Computed properties of Ga3AlP2Sb2 (Pmm2)

This crystal was derived from Ga3AlAs2Sb2 (Pmm2; itself made from GaSb by substitution) by replacing As by P.

Method
Structure relaxed by PBEsol in the program VASP. Also run on that structure: the hybrid HSE06@PBE (GPAW). Relaxed separately: the machine-learned potential PET-OMAD-S.

Computing times, on virtual CPUs of a shared server
Method | k-points | One run
PBEsol (VASP) | 9×9×3 | not given
r2SCAN+D3(BJ) (GPAW) | 9×9×3 | 4.1 min on 6 CPUs
HSE06@PBE (GPAW) | 5×5×2 | 4.1 min on 2 CPUs
PET-OMAD-S | n/a | under 1 s on 1 CPU
One run is the wall time to compute the 8-atom cell from scratch, at fixed geometry with those k-points, plus any analysis of its bands, orbitals and charges, which differs between methods.

The HSE06@PBE k-mesh misses a band edge, which was reached by a step of 0.33 eV along the PBEsol bands. The formation energy's elemental references include orthorhombic P.

Structure
data_Ga3AlP2Sb2
_symmetry_space_group_name_H-M 'Pmm2'
_symmetry_Int_Tables_number 25
_cell_length_a 4.083
_cell_length_b 4.086
_cell_length_c 11.609
_cell_angle_alpha 90
_cell_angle_beta 90
_cell_angle_gamma 90
loop_
_atom_site_label
_atom_site_fract_x
_atom_site_fract_y
_atom_site_fract_z
Al1 0 0 0.9855
Ga1 0.5 0.5 0.2641
Ga2 0 0 0.4866
Ga3 0.5 0.5 0.7625
P1 0 0.5 0.3755
P2 0 0.5 0.8748
Sb1 0.5 0 0.1263
Sb2 0.5 0 0.6246

Al has 2 P at 2.41 and 2 Sb at 2.61 Å; Ga has 2 P at 2.42 and 2 Sb at 2.59 to 2.60 Å.

Properties
Band gap (eV): PBEsol gives 0.21, HSE06@PBE gives 0.85
Formation energy (eV/atom): PBEsol gives −0.210, PET-OMAD-S gives −0.222
Volume per atom (Å³): PBEsol gives 24.21, PET-OMAD-S gives 24.12
Bulk modulus (GPa): PET-OMAD-S gives 62

The PBEsol gap is so narrow that the bands may be crossed or inverted.

Stability
At 0 K, PET-OMAD-S finds no imaginary vibration in a supercell of 32 atoms.